PtAuSn6Ge2 (P1)

PtAuSn6Ge2 was derived from PtAuSn8 (C222; itself made from AuSn4 by substitution) by replacing 25% of the Sn by Ge in an ordered pattern.

We optimised the atoms and lattice with plane-wave PBEsol in VASP. For comparison we relaxed it with the machine-learned potential PET-OMat-S.

Computing times, on virtual CPUs of a shared server
Method | k-points | One run
PBEsol (VASP) | 5×5×5 | 3.4 min on 4 CPUs
PET-OMat-S | n/a | under 1 s on 1 CPU
One run is the wall time to compute the 10-atom cell from scratch, at fixed geometry with those k-points, plus any analysis of its bands, orbitals and charges, which differs between methods.

The density of states is a broadened average over interpolated bands, and can be 20% or more from the value at the Fermi level itself. In a related crystal, the density of states within 0.4 eV of E_F still moved on a denser k-mesh.

Property | PBEsol | PET-OMat-S
Formation energy (eV/atom) | −0.172 | −0.133
Volume per atom (Å³) | 22.63 | 24.00
Bulk modulus (GPa) | n/a | 55
Density of states within 0.4 eV of E_F (states/eV per atom) | 0.40 | n/a

It has no band gap in PBEsol.

At 0 K, PET-OMat-S finds no imaginary vibration in a supercell of 80 atoms. Its PBEsol energy of mixing from PtAuSn8 and PtAuGe8 in the C222 structure is +9 meV/atom.

The crystal is triclinic (P1). Its primitive cell in POSCAR format:
PtAuSn6Ge2
1.0
3.2171 -5.6397 -0.0067
3.169 5.613 0.0283
0.0217 0.0195 6.2977
Ge Sn Pt Au
2 6 1 1
Direct
0.4494 0.2272 0.8357
0.7089 0.9349 0.3393
0.5265 0.8209 0.8228
0.9586 0.7011 0.6687
0.7787 0.5163 0.1593
0.2221 0.4799 0.1667
0.3194 0.0333 0.3462
0.0298 0.2792 0.6416
0.5045 0.5004 0.5084
0.0022 0.0069 0.0112